Relaxed structures: CrGe

Films of CrGe with (001) faces were cut to different thicknesses. Each has the bulk's composition, and bare surfaces. The in-plane lattice was held at the bulk's, and all atoms relaxed.

The (001) surface of CrGe (P213), 4.7 Å film, spin-polarized, relaxed in PBEsol (VASP):
8
Lattice="4.7002 0 0 0 4.7002 0 0 0 16.4079" pbc="T T F"
Ge 3.044 1.861 6.766
Ge 1.656 4.211 6.766
Cr 0.691 1.858 7.422
Cr 4.009 4.208 7.421
Cr 3.041 0.492 8.986
Cr 1.659 2.842 8.987
Ge 0.694 0.489 9.642
Ge 4.006 2.839 9.642

The (001) surface of CrGe (P213), 7.1 Å film, spin-polarized, relaxed in PBEsol (VASP) (doubtful):
12
Lattice="4.7002 0 0 0 4.7002 0 0 0 18.7585" pbc="T T F"
Ge 3.099 1.92 6.464
Cr 3.928 4.367 6.882
Ge 1.525 3.838 7.338
Cr 0.692 1.566 7.546
Cr 3.025 0.509 8.71
Ge 3.945 2.878 9.009
Ge 0.755 0.528 9.75
Cr 1.675 2.859 10.048
Cr 4.009 3.917 11.212
Ge 3.175 1.488 11.42
Cr 0.772 2.016 11.876
Ge 1.601 4.27 12.295

The (001) surface of CrGe (P213), 9.4 Å film, spin-polarized, relaxed in PBEsol (VASP) (doubtful):
16
Lattice="4.7002 0 0 0 4.7002 0 0 0 21.1091" pbc="T T F"
Ge 3.159 2.054 6.468
Cr 3.884 4.473 6.842
Ge 1.497 3.957 7.294
Cr 0.755 1.663 7.557
Cr 2.999 0.612 8.701
Ge 4.018 3.018 8.979
Ge 0.759 0.716 9.832
Cr 1.731 3.019 9.881
Cr 4.081 4.031 11.228
Ge 3.109 1.634 11.278
Ge 1.667 4.032 12.13
Cr 0.649 1.738 12.408
Cr 3.106 0.687 13.552
Ge 3.847 3.093 13.816
Cr 1.534 2.577 14.267
Ge 0.809 0.297 14.641
